Mg2HgSe3 (C2/m)

This crystal was built from CdTe (P3121) by replacing Te by Se, then replacing 66.7% of the Cd by Mg in an ordered pattern, then replacing Cd by Hg.

How was it computed?
VASP relaxed the cell in r2SCAN, with PBE PAW potentials (Mg, Se, Hg), a 450 eV cutoff, Gaussian smearing of 0.1 eV. A copy was also relaxed with PBEsol (VASP) and the machine-learned potential PET-MAD-S 1.6.

Computing times, on virtual CPUs of a shared Intel Xeon server
Method | k-points | One run
r2SCAN (VASP) | 8×5×8 | not given
r2SCAN (GPAW) | 8×5×8 | 45 min on 8 CPUs
PBEsol (VASP) | 8×5×8 | not given
PET-MAD-S 1.6 | n/a | under 1 s on 1 CPU
One run is the wall time to compute the 12-atom cell from scratch, at fixed geometry with those k-points, plus any analysis of its bands, orbitals and charges, which differs between methods.

A machine-learned potential finds that this structure, once disturbed, distorts and gains at least 14 meV per atom. The density of states is a broadened average over interpolated bands, and can be 20% or more from the value at the Fermi level itself.

What does the calculation predict?
Formation energy (eV/atom): r2SCAN gives −0.958, PBEsol gives −0.831, PET-MAD-S 1.6 gives −0.971
Volume per atom (Å³): r2SCAN gives 21.75, PBEsol gives 21.36, PET-MAD-S 1.6 gives 21.88
Bulk modulus (GPa): PET-MAD-S 1.6 gives 61
Density of states within 0.4 eV of E_F (states/eV per atom): r2SCAN gives 0.20, PBEsol gives 0.22

It has no band gap in r2SCAN, and the states at the Fermi level are mainly Se p.

What is known of its stability?
At 0 K, PET-MAD-S 1.6 finds it unstable, with imaginary vibration at the zone centre (down to 42i cm⁻¹).

Where are the atoms?
data_Mg2HgSe3
_symmetry_space_group_name_H-M 'C2/m'
_symmetry_Int_Tables_number 12
_cell_length_a 20.503
_cell_length_b 3.931
_cell_length_c 6.861
_cell_angle_alpha 90
_cell_angle_beta 109.27
_cell_angle_gamma 90
loop_
_atom_site_label
_atom_site_fract_x
_atom_site_fract_y
_atom_site_fract_z
Mg1 0.0843 0 0.4218
Hg1 0.4146 0 0.083
Mg2 0.2451 0 0.2473
Se1 0.3324 0 0.651
Se2 0.8271 0 0.1706
Se3 0 0.5 0.5
Se4 0 0 0